Relaxed structures: BaSrPt2Pb6

In BaSrPt2Pb6, a fraction x of the Pt atoms was replaced by Ni. Every composition used one cell of 10 atoms with 2 of these sites, and the atoms and the lattice relaxed.

BaSrPt2Pb6 (Amm2), relaxed in LDA (SIESTA):
{"group": "Amm2", "cell": {"a": 7.073, "b": 7.096, "c": 11.341}, "sites": [["Ba", "2b", 0.5, 0, 0.5019], ["Pb", "2a", 0, 0, 0.4181], ["Pb", "2b", 0.5, 0, 0.9164], ["Pb", "8f", 0.249, 0.2488, 0.2507], ["Pt", "2a", 0, 0, 0.6518], ["Pt", "2b", 0.5, 0, 0.1499], ["Sr", "2a", 0, 0, 0.0015]]}

BaSrNiPtPb6 (Amm2), relaxed in PBEsol (our DFT code):
{"group": "Amm2", "cell": {"a": 7.064, "b": 7.074, "c": 11.183}, "sites": [["Ba", "2b", 0.5, 0, 0.4956], ["Ni", "2a", 0, 0, 0.6587], ["Pb", "2a", 0, 0, 0.4313], ["Pb", "2b", 0.5, 0, 0.9166], ["Pb", "8f", 0.2412, 0.2475, 0.7469], ["Pt", "2b", 0.5, 0, 0.1545], ["Sr", "2a", 0, 0, 0.998]]}

BaSrNiPtPb6 (Amm2), relaxed in HSE06 (our DFT code):
{"group": "Amm2", "cell": {"a": 7.106, "b": 7.122, "c": 11.285}, "sites": [["Ba", "2b", 0.5, 0, 0.4959], ["Ni", "2a", 0, 0, 0.659], ["Pb", "2a", 0, 0, 0.4307], ["Pb", "2b", 0.5, 0, 0.9167], ["Pb", "8f", 0.2414, 0.2481, 0.747], ["Pt", "2b", 0.5, 0, 0.1543], ["Sr", "2a", 0, 0, 0.9979]]}

BaSrNiPtPb6 (Amm2), relaxed in LDA (SIESTA):
{"group": "Amm2", "cell": {"a": 7.036, "b": 7.02, "c": 11.071}, "sites": [["Ba", "2b", 0.5, 0, 0.4951], ["Ni", "2a", 0, 0, 0.659], ["Pb", "2a", 0, 0, 0.4315], ["Pb", "2b", 0.5, 0, 0.9159], ["Pb", "8f", 0.2398, 0.2466, 0.7468], ["Pt", "2b", 0.5, 0, 0.1552], ["Sr", "2a", 0, 0, 0.9986]]}

BaSrNi2Pb6 (Amm2), relaxed in PBEsol (our DFT code):
{"group": "Amm2", "cell": {"a": 6.973, "b": 7.0, "c": 11.035}, "sites": [["Ba", "2b", 0.5, 0, 0.4953], ["Ni", "2a", 0, 0, 0.6623], ["Ni", "2b", 0.5, 0, 0.16], ["Pb", "2a", 0, 0, 0.4319], ["Pb", "2b", 0.5, 0, 0.9296], ["Pb", "8f", 0.2482, 0.2482, 0.2433], ["Sr", "2a", 0, 0, 0.9901]]}

BaSrNi2Pb6 (Amm2), relaxed in HSE06 (our DFT code):
{"group": "Amm2", "cell": {"a": 7.024, "b": 7.049, "c": 11.138}, "sites": [["Ba", "2b", 0.5, 0, 0.4958], ["Ni", "2a", 0, 0, 0.6625], ["Ni", "2b", 0.5, 0, 0.16], ["Pb", "2a", 0, 0, 0.4314], ["Pb", "2b", 0.5, 0, 0.9289], ["Pb", "8f", 0.2479, 0.2478, 0.2435], ["Sr", "2a", 0, 0, 0.9899]]}

BaSrNi2Pb6 (Amm2), relaxed in LDA (SIESTA):
{"group": "Amm2", "cell": {"a": 6.92, "b": 6.932, "c": 10.936}, "sites": [["Ba", "2b", 0.5, 0, 0.4949], ["Ni", "2a", 0, 0, 0.6626], ["Ni", "2b", 0.5, 0, 0.1606], ["Pb", "2a", 0, 0, 0.4322], ["Pb", "2b", 0.5, 0, 0.9302], ["Pb", "8f", 0.2482, 0.2482, 0.2431], ["Sr", "2a", 0, 0, 0.9895]]}
